Relaxed structures: MnNiP2S6

In MnNiP2S6, every Mn atom was replaced by Ti or Fe. Each began in the structure of MnNiP2S6, and the atoms and the lattice relaxed within its symmetry.

FeNiP2S6 (C2), spin-polarized, relaxed in rev-vdW-DF2 (VASP):
{"group": "C2", "cell": {"a": 5.821, "b": 10.158, "c": 6.533, "beta": 107.2}, "sites": [["Fe", "2a", 0, 0.6763, 0], ["Ni", "2a", 0, 0.3298, 0], ["P", "4c", 0.0556, 0.9999, 0.1756], ["S", "4c", 0.2321, 0.4966, 0.2398], ["S", "4c", 0.2456, 0.3287, 0.7558], ["S", "4c", 0.2468, 0.1718, 0.2489]]}
